Relaxed structures: MoCrSiGe

Films of MoCrSiGe with (001) faces were cut to different thicknesses. Each has the bulk's composition, and bare surfaces. Indices refer to the conventional cell of the ordered crystal (P21). The in-plane lattice was held at the bulk's, and all atoms relaxed.

The (001) surface of MoCrSiGe (P21), 4.8 Å film, spin-polarized, relaxed in PBE (VASP):
8
Lattice="4.8421 0 0 0 4.8283 0 0 0 16.89" pbc="T T F"
Ge 1.85 3.018 6.925
Si 0.568 0.675 7.1
Cr 4.281 2.978 7.515
Mo 2.985 0.6 7.592
Mo 0.564 4.121 9.298
Cr 1.86 1.743 9.376
Si 2.989 4.047 9.79
Ge 4.271 1.704 9.965

The (001) surface of MoCrSiGe (P21), 9.7 Å film, spin-polarized, relaxed in PBE (VASP):
16
Lattice="4.8421 0 0 0 4.8283 0 0 0 21.7294" pbc="T T F"
Si 0.457 1.628 6.558
Mo 2.85 1.21 6.896
Ge 1.646 3.795 7.475
Cr 4.101 3.17 8.035
Ge 4.248 0.764 8.98
Cr 1.886 1.682 9.023
Mo 0.857 4.031 10.233
Si 3.324 3.038 10.439
Si 0.903 1.578 11.29
Mo 3.278 0.584 11.497
Cr 4.307 2.933 12.706
Ge 1.827 3.851 12.75
Cr 1.68 1.445 13.695
Ge 4.067 0.82 14.254
Mo 0.429 3.406 14.833
Si 2.878 2.987 15.172

The (001) surface of MoCrSiGe (P21), 14.5 Å film, spin-polarized, relaxed in PBE (VASP):
24
Lattice="4.8421 0 0 0 4.8283 0 0 0 26.5687" pbc="T T F"
Si 0.377 1.734 6.562
Mo 2.764 1.26 6.912
Ge 1.575 3.844 7.479
Cr 4.015 3.23 8.085
Ge 4.231 0.806 8.966
Cr 1.817 1.718 9.014
Mo 0.834 4.044 10.254
Si 3.272 2.984 10.481
Mo 3.163 0.534 11.394
Si 0.867 1.58 11.36
Cr 4.319 2.952 12.702
Ge 1.818 3.85 12.84
Ge 4.239 0.658 13.729
Cr 1.898 1.556 13.867
Si 3.288 2.929 15.209
Mo 0.742 3.975 15.175
Si 0.851 1.524 16.087
Mo 3.255 0.465 16.315
Cr 4.238 2.79 17.554
Ge 1.81 3.702 17.603
Cr 1.594 1.279 18.483
Ge 3.996 0.665 19.09
Mo 0.343 3.249 19.657
Si 2.798 2.775 20.007
